Computed properties of La2YSnN (P4/mmm)

The starting structure is a calculated one from the Alexandria database (agm001619125).

Structure relaxed by r2SCAN in our DFT code. Relaxed separately: PBEsol (our DFT code).

Computing times, on virtual CPUs of a shared AMD EPYC server
Method | k-points | One run
r2SCAN (our DFT code) | 8×8×9 | 43 s on 1 CPU
r2SCAN (VASP) | 8×8×9 | not given
PBEsol (our DFT code) | 8×8×9 | 32 s on 1 CPU
SCAN (VASP) | 8×8×9 | not given
TM (VASP) | 8×8×9 | not given
HSE06 (our DFT code) | 7×7×7 | 34 s on 4 CPUs
One run is the wall time to compute the 5-atom cell from scratch, at fixed geometry with those k-points, plus any analysis of its bands, orbitals and charges, which differs between methods.

The plasma energy is the unscreened one, from the bands' slopes on the Fermi surface, which was sampled on a fine grid of its own, and not on the k-mesh. It is not the plasmon's energy, which is shifted by transitions between bands. Among metals that have been measured, Drude fits to optical data mostly come within 10% of such values for simple and noble metals. They are up to about 40% lower for transition metals and their compounds, and lower still for strongly correlated ones. The mean over directions is a root mean square. The product ρλ of resistivity and mean free path follows from the Fermi surface alone, which was sampled on a fine grid of its own, and not on the k-mesh. It assumes one mean free path λ for all electrons, and gives neither ρ nor λ by itself. The smaller it is, the less resistivity a thin film's or wire's surfaces add. As a guide to real films it is rough: among metals that have been measured, fits to resistivity against thickness match it for some, and are larger for most, at times tenfold. The mean over directions is a harmonic one.

data_La2YSnN
_symmetry_space_group_name_H-M 'P4/mmm'
_symmetry_Int_Tables_number 123
_cell_length_a 5.113
_cell_length_b 5.113
_cell_length_c 4.832
_cell_angle_alpha 90
_cell_angle_beta 90
_cell_angle_gamma 90
loop_
_atom_site_label
_atom_site_fract_x
_atom_site_fract_y
_atom_site_fract_z
N1 0 0 0.5
Y1 0 0 0
Sn1 0.5 0.5 0
La1 0 0.5 0.5

Property | Method and value
Formation energy (eV/atom) | r2SCAN gives −1.140, PBEsol gives −1.079
Volume per atom (Å³) | r2SCAN gives 25.26, PBEsol gives 24.32
Drude plasma energy (mean over directions), in eV | r2SCAN gives 4.05, PBEsol gives 4.01
Resistivity times mean free path, ρλ (mean over directions), in 10⁻¹⁶ Ω m² | r2SCAN gives 14.8, PBEsol gives 14.7

It has no band gap in r2SCAN, and the states at the Fermi level are mainly La d and Y d. It has none in HSE06 either.

At 0 K, PBEsol finds an imaginary vibration in a supercell of 60 atoms, which may only come from too few k-points.